Relaxed structures: La2MgIn9

Biaxial strain was applied to La2MgIn9 in the (0001) plane. Positive strain is tensile. Indices refer to the conventional cell of the ordered crystal (P-3m1). On the cubic axes of the simpler crystal in which Mg and La aren't told apart, (0001) is of the type {111}. The atoms and the rest of the lattice relaxed, so that the only stress is the imposed one.

La2MgIn9 (P-3m1), -3% biaxial strain in the (0001) plane, relaxed in r2SCAN:
{"group": "P-3m1", "cell": {"a": 6.438, "c": 8.434}, "sites": [["In", "3e", 0, 0.5, 0], ["In", "6i", 0.1642, 0.3284, 0.6817], ["La", "2d", "1/3", "2/3", 0.3438], ["Mg", "1a", 0, 0, 0]]}

La2MgIn9 (P-3m1), -3% biaxial strain in the (0001) plane, relaxed in PBE:
{"group": "P-3m1", "cell": {"a": 6.492, "c": 8.488}, "sites": [["In", "3e", 0, 0.5, 0], ["In", "6i", 0.1646, 0.3291, 0.6778], ["La", "2d", "1/3", "2/3", 0.3407], ["Mg", "1a", 0, 0, 0]]}

La2MgIn9 (P-3m1), -1.5% biaxial strain in the (0001) plane, relaxed in r2SCAN:
{"group": "P-3m1", "cell": {"a": 6.538, "c": 8.363}, "sites": [["In", "3e", 0, 0.5, 0], ["In", "6i", 0.1638, 0.3275, 0.6804], ["La", "2d", "1/3", "2/3", 0.3423], ["Mg", "1a", 0, 0, 0]]}

La2MgIn9 (P-3m1), -1.5% biaxial strain in the (0001) plane, relaxed in PBE:
{"group": "P-3m1", "cell": {"a": 6.593, "c": 8.425}, "sites": [["In", "3e", 0, 0.5, 0], ["In", "6i", 0.1642, 0.3284, 0.6772], ["La", "2d", "1/3", "2/3", 0.3399], ["Mg", "1a", 0, 0, 0]]}

La2MgIn9 (P-3m1), +1.5% biaxial strain in the (0001) plane, relaxed in r2SCAN:
{"group": "P-3m1", "cell": {"a": 6.737, "c": 8.217}, "sites": [["In", "3e", 0, 0.5, 0], ["In", "6i", 0.1625, 0.3251, 0.6794], ["La", "2d", "1/3", "2/3", 0.3413], ["Mg", "1a", 0, 0, 0]]}

La2MgIn9 (P-3m1), +1.5% biaxial strain in the (0001) plane, relaxed in PBE:
{"group": "P-3m1", "cell": {"a": 6.794, "c": 8.292}, "sites": [["In", "3e", 0, 0.5, 0], ["In", "6i", 0.1631, 0.3261, 0.6766], ["La", "2d", "1/3", "2/3", 0.3392], ["Mg", "1a", 0, 0, 0]]}

La2MgIn9 (P-3m1), +3% biaxial strain in the (0001) plane, relaxed in r2SCAN:
{"group": "P-3m1", "cell": {"a": 6.837, "c": 8.115}, "sites": [["In", "3e", 0, 0.5, 0], ["In", "6i", 0.1613, 0.3226, 0.679], ["La", "2d", "1/3", "2/3", 0.3411], ["Mg", "1a", 0, 0, 0]]}

La2MgIn9 (P-3m1), +3% biaxial strain in the (0001) plane, relaxed in PBE:
{"group": "P-3m1", "cell": {"a": 6.894, "c": 8.208}, "sites": [["In", "3e", 0, 0.5, 0], ["In", "6i", 0.1622, 0.3243, 0.6763], ["La", "2d", "1/3", "2/3", 0.339], ["Mg", "1a", 0, 0, 0]]}

La2MgIn9 (P-3m1), +3% biaxial strain in the (0001) plane, other dimensions held, relaxed in r2SCAN:
{"group": "P-3m1", "cell": {"a": 6.837, "c": 8.294}, "sites": [["In", "3e", 0, 0.5, 0], ["In", "6i", 0.1624, 0.3247, 0.6791], ["La", "2d", "1/3", "2/3", 0.3407], ["Mg", "1a", 0, 0, 0]]}

La2MgIn9 (P-3m1), +3% biaxial strain in the (0001) plane, other dimensions held, relaxed in PBE:
{"group": "P-3m1", "cell": {"a": 6.894, "c": 8.361}, "sites": [["In", "3e", 0, 0.5, 0], ["In", "6i", 0.1629, 0.3259, 0.6761], ["La", "2d", "1/3", "2/3", 0.3384], ["Mg", "1a", 0, 0, 0]]}
